Relaxed structures: Zn5S4Te

Biaxial strain was applied to Zn5S4Te in the (001) plane. Positive strain is tensile. The atoms and the rest of the lattice relaxed, so that the only stress is the imposed one.

Zn5S4Te (I-4m2), -1.5% biaxial strain in the (001) plane, relaxed in LDA (VASP):
{"group": "I-4m2", "cell": {"a": 3.807, "c": 27.533}, "sites": [["S", "4f", 0, 0.5, 0.1419], ["S", "4f", 0, 0.5, 0.5473], ["Te", "2d", 0, 0.5, 0.75], ["Zn", "2a", 0, 0, 0], ["Zn", "4e", 0, 0, 0.1892], ["Zn", "4e", 0, 0, 0.4055]]}

Zn5S4Te (I-4m2), -3% biaxial strain in the (001) plane, relaxed in LDA (VASP):
{"group": "I-4m2", "cell": {"a": 3.749, "c": 28.018}, "sites": [["S", "4f", 0, 0.5, 0.1422], ["S", "4f", 0, 0.5, 0.5474], ["Te", "2d", 0, 0.5, 0.75], ["Zn", "2a", 0, 0, 0], ["Zn", "4e", 0, 0, 0.1895], ["Zn", "4e", 0, 0, 0.4053]]}

Zn5S4Te (I-4m2), -4.5% biaxial strain in the (001) plane, relaxed in LDA (VASP):
{"group": "I-4m2", "cell": {"a": 3.691, "c": 28.496}, "sites": [["S", "4f", 0, 0.5, 0.1424], ["S", "4f", 0, 0.5, 0.5474], ["Te", "2d", 0, 0.5, 0.75], ["Zn", "2a", 0, 0, 0], ["Zn", "4e", 0, 0, 0.1897], ["Zn", "4e", 0, 0, 0.4051]]}

Zn5S4Te (I-4m2), -4.5% biaxial strain in the (001) plane, other dimensions held, relaxed in LDA (VASP):
{"group": "I-4m2", "cell": {"a": 3.691, "c": 27.031}, "sites": [["S", "4f", 0, 0.5, 0.1419], ["S", "4f", 0, 0.5, 0.5473], ["Te", "2d", 0, 0.5, 0.75], ["Zn", "2a", 0, 0, 0], ["Zn", "4e", 0, 0, 0.189], ["Zn", "4e", 0, 0, 0.4055]]}
